Relaxed structures: MgZn4O5

The amount of Ga in MgZn4O5 was varied, by putting it in place of one Zn atom (site 4 of 4) in cells of 30 and 10 atoms. In each cell the atoms and the lattice relaxed.

Ga substituting for Zn (site 4 of 4) in MgZn4O5 (R3m), 8.33% Ga, relaxed in PBE:
30
Lattice="4.9127 2.8364 -0.0016 4.9138 -2.8381 -0.0008 -1.6343 -0.9436 -13.3233" pbc="T T T"
Zn 1.642 -0.948 -13.278
Zn 4.921 -0.942 -13.279
Zn 8.189 -0.942 -13.279
O 3.286 -1.886 -12.643
O 1.641 0.941 -12.644
O 4.911 0.951 -12.645
Mg 3.279 -1.89 -10.625
Mg 1.64 0.945 -10.628
Mg 4.914 0.947 -10.628
O 0.003 0.001 -10.022
O 3.278 0.002 -10.023
O 6.552 0 -10.028
Zn 0.005 -0.001 -8.018
Zn 3.277 0.005 -8.019
Zn 6.548 -0.003 -8.022
O 1.646 -0.95 -7.333
O 4.908 -0.949 -7.334
O 8.19 -0.938 -7.335
Zn 1.622 -0.936 -5.359
Zn 4.931 -0.936 -5.359
Zn 3.276 1.872 -5.359
O 1.638 0.946 -4.657
O 4.914 0.945 -4.658
O 3.277 -1.892 -4.567
Ga 3.277 -1.892 -2.672
Zn 1.639 0.946 -2.685
Zn 4.914 0.946 -2.686
O 4.837 -2.793 -2.025
O 3.277 -0.09 -2.025
O 6.629 0.044 -2.027

Ga substituting for Zn (site 4 of 4) in MgZn4O5 (R3m), 25% Ga, relaxed in PBE:
10
Lattice="-3.3048 0 0 1.6524 2.862 0 1.6524 -0.954 -13.3421" pbc="T T T"
Zn 0 1.908 -13.261
O 1.652 0.954 -12.636
Mg 1.652 0.954 -10.616
O 0 0 -10.031
Zn 0 0 -8.024
O 0 1.908 -7.353
Zn 0 1.908 -5.388
O -1.652 0.954 -4.641
Ga -1.652 0.954 -2.708
O 0 0 -2.058
